Relaxed structures: HfTi3N4

Shear strain was applied to HfTi3N4 between [100] and [010]. The strain is the decrease of the right angle between them, in hundredths of a radian. Indices refer to the conventional cell of the ordered crystal (Cmmm). On the cubic axes of the simpler crystal in which Ti and Hf aren't told apart, [010] is of the type <100> and [100] is of the type <110>. Only the atoms relaxed in the strained cells.

HfTi3N4 (Cmmm), relaxed in LDA (our DFT code):
{"group": "Cmmm", "cell": {"a": 6.015, "b": 8.507, "c": 3.015}, "sites": [["Hf", "2d", 0, 0, 0.5], ["N", "4g", 0.2414, 0.5, 0], ["N", "4j", 0, 0.2543, 0.5], ["Ti", "2c", 0, 0.5, 0.5], ["Ti", "4e", 0.25, 0.25, 0]]}

HfTi3N4 (Cmmm), +0.75% shear strain between [100] and [010], relaxed in r2SCAN (our DFT code):
{"group": "P2/m", "cell": {"a": 5.266, "b": 3.06, "c": 5.303, "beta": 109.5}, "sites": [["Hf", "1b", 0, 0.5, 0], ["N", "2m", 0.2569, 0, 0.2571], ["N", "2n", 0.2535, 0.5, 0.7463], ["Ti", "1c", 0, 0, 0.5], ["Ti", "1d", 0.5, 0, 0], ["Ti", "1h", 0.5, 0.5, 0.5]]}

HfTi3N4 (Cmmm), +0.75% shear strain between [100] and [010], relaxed in PBEsol (Quantum ESPRESSO):
{"group": "P2/m", "cell": {"a": 5.231, "b": 3.039, "c": 5.268, "beta": 109.5}, "sites": [["Hf", "1b", 0, 0.5, 0], ["N", "2m", 0.2579, 0, 0.2581], ["N", "2n", 0.254, 0.5, 0.7459], ["Ti", "1c", 0, 0, 0.5], ["Ti", "1d", 0.5, 0, 0], ["Ti", "1h", 0.5, 0.5, 0.5]]}

HfTi3N4 (Cmmm), +0.75% shear strain between [100] and [010], relaxed in LDA (our DFT code):
{"group": "P2/m", "cell": {"a": 5.191, "b": 3.015, "c": 5.228, "beta": 109.48}, "sites": [["Hf", "1b", 0, 0.5, 0], ["N", "2m", 0.2585, 0, 0.2587], ["N", "2n", 0.2543, 0.5, 0.7456], ["Ti", "1c", 0, 0, 0.5], ["Ti", "1d", 0.5, 0, 0], ["Ti", "1h", 0.5, 0.5, 0.5]]}

HfTi3N4 (Cmmm), +1.5% shear strain between [100] and [010], relaxed in r2SCAN (our DFT code):
{"group": "P2/m", "cell": {"a": 5.247, "b": 3.06, "c": 5.322, "beta": 109.5}, "sites": [["Hf", "1b", 0, 0.5, 0], ["N", "2m", 0.2569, 0, 0.2572], ["N", "2n", 0.2535, 0.5, 0.7462], ["Ti", "1c", 0, 0, 0.5], ["Ti", "1d", 0.5, 0, 0], ["Ti", "1h", 0.5, 0.5, 0.5]]}

HfTi3N4 (Cmmm), +1.5% shear strain between [100] and [010], relaxed in PBEsol (Quantum ESPRESSO):
{"group": "P2/m", "cell": {"a": 5.213, "b": 3.039, "c": 5.287, "beta": 109.5}, "sites": [["Hf", "1b", 0, 0.5, 0], ["N", "2m", 0.2578, 0, 0.2582], ["N", "2n", 0.2539, 0.5, 0.7458], ["Ti", "1c", 0, 0, 0.5], ["Ti", "1d", 0.5, 0, 0], ["Ti", "1h", 0.5, 0.5, 0.5]]}

HfTi3N4 (Cmmm), +1.5% shear strain between [100] and [010], relaxed in LDA (our DFT code):
{"group": "P2/m", "cell": {"a": 5.172, "b": 3.015, "c": 5.246, "beta": 109.48}, "sites": [["Hf", "1b", 0, 0.5, 0], ["N", "2m", 0.2585, 0, 0.2588], ["N", "2n", 0.2542, 0.5, 0.7455], ["Ti", "1c", 0, 0, 0.5], ["Ti", "1d", 0.5, 0, 0], ["Ti", "1h", 0.5, 0.5, 0.5]]}

HfTi3N4 (Cmmm), +2.25% shear strain between [100] and [010], relaxed in r2SCAN (our DFT code):
{"group": "P2/m", "cell": {"a": 5.228, "b": 3.06, "c": 5.34, "beta": 109.51}, "sites": [["Hf", "1b", 0, 0.5, 0], ["N", "2m", 0.2568, 0, 0.2573], ["N", "2n", 0.2534, 0.5, 0.7461], ["Ti", "1c", 0, 0, 0.5], ["Ti", "1d", 0.5, 0, 0], ["Ti", "1h", 0.5, 0.5, 0.5]]}

HfTi3N4 (Cmmm), +2.25% shear strain between [100] and [010], relaxed in PBEsol (Quantum ESPRESSO):
{"group": "P2/m", "cell": {"a": 5.194, "b": 3.039, "c": 5.306, "beta": 109.5}, "sites": [["Hf", "1b", 0, 0.5, 0], ["N", "2m", 0.2577, 0, 0.2583], ["N", "2n", 0.2538, 0.5, 0.7457], ["Ti", "1c", 0, 0, 0.5], ["Ti", "1d", 0.5, 0, 0], ["Ti", "1h", 0.5, 0.5, 0.5]]}

HfTi3N4 (Cmmm), +2.25% shear strain between [100] and [010], relaxed in LDA (our DFT code):
{"group": "P2/m", "cell": {"a": 5.154, "b": 3.015, "c": 5.265, "beta": 109.48}, "sites": [["Hf", "1b", 0, 0.5, 0], ["N", "2m", 0.2584, 0, 0.2589], ["N", "2n", 0.2541, 0.5, 0.7454], ["Ti", "1c", 0, 0, 0.5], ["Ti", "1d", 0.5, 0, 0], ["Ti", "1h", 0.5, 0.5, 0.5]]}
